Relaxed structures: SrSiO3

The amount of Nb in SrSiO3 was varied, by putting it in place of one Si atom in cells of 70, 40 and 20 atoms. In each cell the atoms and the lattice relaxed.

SrSiO3 (Pm-3m), relaxed in LDA (Quantum ESPRESSO):
{"group": "Pm-3m", "cell": {"a": 3.611}, "sites": [["O", "3c", 0, 0.5, 0.5], ["Si", "1b", 0.5, 0.5, 0.5], ["Sr", "1a", 0, 0, 0]]}

SrSiO3 (Pm-3m), relaxed in LAK (VASP):
{"group": "Pm-3m", "cell": {"a": 3.68}, "sites": [["O", "3c", 0, 0.5, 0.5], ["Si", "1b", 0.5, 0.5, 0.5], ["Sr", "1a", 0, 0, 0]]}

Nb substituting for Si in SrSiO3 (Pm-3m), 7.14% Nb, spin-polarized, relaxed in r2SCAN (our DFT code):
{"group": "R-3", "cell": {"a": 13.796, "c": 12.792}, "sites": [["Nb", "3b", 0, 0, 0.5], ["O", "18f", 0.0023, 0.4994, 0.749], ["O", "18f", 0.0222, 0.6193, 0.0842], ["O", "18f", 0.0226, 0.1183, 0.0828], ["O", "18f", 0.0228, 0.6182, 0.5846], ["O", "18f", 0.0268, 0.1298, 0.5919], ["O", "18f", 0.0715, 0.8561, 0.753], ["O", "18f", 0.0725, 0.857, 0.248], ["Si", "3a", 0, 0, 0], ["Si", "18f", 0.0478, 0.238, 0.1669], ["Si", "18f", 0.05, 0.2423, 0.6695], ["Sr", "6c", 0, 0, 0.245], ["Sr", "18f", 0.0468, 0.2371, 0.9169], ["Sr", "18f", 0.0488, 0.2412, 0.4153]]}

Nb substituting for Si in SrSiO3 (Pm-3m), 7.14% Nb, spin-polarized, relaxed in PBEsol (our DFT code):
{"group": "R-3", "cell": {"a": 13.769, "c": 12.768}, "sites": [["Nb", "3b", 0, 0, 0.5], ["O", "18f", 0.0021, 0.4995, 0.749], ["O", "18f", 0.0224, 0.6193, 0.0839], ["O", "18f", 0.0227, 0.1183, 0.0828], ["O", "18f", 0.0232, 0.6187, 0.5843], ["O", "18f", 0.0265, 0.1292, 0.5917], ["O", "18f", 0.0717, 0.8563, 0.7529], ["O", "18f", 0.0723, 0.8568, 0.2481], ["Si", "3a", 0, 0, 0], ["Si", "18f", 0.0478, 0.238, 0.1668], ["Si", "18f", 0.0497, 0.2421, 0.6695], ["Sr", "6c", 0, 0, 0.2451], ["Sr", "18f", 0.0469, 0.2372, 0.9169], ["Sr", "18f", 0.0487, 0.241, 0.4153]]}

Nb substituting for Si in SrSiO3 (Pm-3m), 12.5% Nb, spin-polarized, relaxed in r2SCAN (our DFT code):
{"group": "Pm-3m", "cell": {"a": 7.428}, "sites": [["Nb", "1a", 0, 0, 0], ["O", "6e", 0, 0, 0.2706], ["O", "6f", 0.2527, 0.5, 0.5], ["O", "12h", 0, 0.2542, 0.5], ["Si", "1b", 0.5, 0.5, 0.5], ["Si", "3c", 0, 0.5, 0.5], ["Si", "3d", 0, 0, 0.5], ["Sr", "8g", 0.2546, 0.2546, 0.2546]]}

Nb substituting for Si in SrSiO3 (Pm-3m), 12.5% Nb, spin-polarized, relaxed in PBEsol (our DFT code):
{"group": "Pm-3m", "cell": {"a": 7.413}, "sites": [["Nb", "1a", 0, 0, 0], ["O", "6e", 0, 0, 0.2696], ["O", "6f", 0.2524, 0.5, 0.5], ["O", "12h", 0, 0.2538, 0.5], ["Si", "1b", 0.5, 0.5, 0.5], ["Si", "3c", 0, 0.5, 0.5], ["Si", "3d", 0, 0, 0.5], ["Sr", "8g", 0.2545, 0.2545, 0.2545]]}

Nb substituting for Si in SrSiO3 (Pm-3m), 25% Nb, spin-polarized, relaxed in r2SCAN (our DFT code):
{"group": "Im-3m", "cell": {"a": 7.521}, "sites": [["Nb", "2a", 0, 0, 0], ["O", "12d", 0, 0.25, 0.5], ["O", "12e", 0, 0, 0.2689], ["Si", "6b", 0, 0, 0.5], ["Sr", "8c", 0.25, 0.25, 0.25]]}

Nb substituting for Si in SrSiO3 (Pm-3m), 25% Nb, spin-polarized, relaxed in PBEsol (our DFT code):
{"group": "Im-3m", "cell": {"a": 7.503}, "sites": [["Nb", "2a", 0, 0, 0], ["O", "12d", 0, 0.25, 0.5], ["O", "12e", 0, 0, 0.2681], ["Si", "6b", 0, 0, 0.5], ["Sr", "8c", 0.25, 0.25, 0.25]]}

Nb substituting for Si in SrSiO3 (Pm-3m), 25% Nb, spin-polarized, relaxed in LDA (Quantum ESPRESSO):
{"group": "Im-3m", "cell": {"a": 7.424}, "sites": [["Nb", "2a", 0, 0, 0], ["O", "12d", 0, 0.25, 0.5], ["O", "12e", 0, 0, 0.2685], ["Si", "6b", 0, 0, 0.5], ["Sr", "8c", 0.25, 0.25, 0.25]]}

Nb substituting for Si in SrSiO3 (Pm-3m), 25% Nb, spin-polarized, relaxed in LAK (VASP):
{"group": "Im-3m", "cell": {"a": 7.572}, "sites": [["Nb", "2a", 0, 0, 0], ["O", "12d", 0, 0.25, 0.5], ["O", "12e", 0, 0, 0.2698], ["Si", "6b", 0, 0, 0.5], ["Sr", "8c", 0.25, 0.25, 0.25]]}
